Relaxed structures: SrTiO3

In SrTiO3, one Ti atom in 8 was replaced by Sc, V or Ta. All runs used one cell of 40 atoms, in which the atoms and the lattice relaxed.

Sc substituting for Ti in SrTiO3 (Pm-3m), 1 in 8, relaxed in PBEsol (VASP):
{"group": "Pm-3m", "cell": {"a": 7.84}, "sites": [["O", "6e", 0, 0, 0.2594], ["O", "6f", 0.2506, 0.5, 0.5], ["O", "12h", 0, 0.2517, 0.5], ["Sc", "1a", 0, 0, 0], ["Sr", "8g", 0.2496, 0.2496, 0.2496], ["Ti", "1b", 0.5, 0.5, 0.5], ["Ti", "3c", 0, 0.5, 0.5], ["Ti", "3d", 0, 0, 0.5]]}

V substituting for Ti in SrTiO3 (Pm-3m), 1 in 8, spin-polarized, relaxed in PBEsol (VASP):
{"group": "Pm-3m", "cell": {"a": 7.773}, "sites": [["O", "6e", 0, 0, 0.2455], ["O", "6f", 0.2499, 0.5, 0.5], ["O", "12h", 0, 0.2496, 0.5], ["Sr", "8g", 0.2497, 0.2497, 0.2497], ["Ti", "1b", 0.5, 0.5, 0.5], ["Ti", "3c", 0, 0.5, 0.5], ["Ti", "3d", 0, 0, 0.5], ["V", "1a", 0, 0, 0]]}

Ta substituting for Ti in SrTiO3 (Pm-3m), 1 in 8, relaxed in PBEsol (VASP):
{"group": "Pm-3m", "cell": {"a": 7.828}, "sites": [["O", "6e", 0, 0, 0.2511], ["O", "6f", 0.2504, 0.5, 0.5], ["O", "12h", 0, 0.2497, 0.5], ["Sr", "8g", 0.2548, 0.2548, 0.2548], ["Ta", "1a", 0, 0, 0], ["Ti", "1b", 0.5, 0.5, 0.5], ["Ti", "3c", 0, 0.5, 0.5], ["Ti", "3d", 0, 0, 0.5]]}
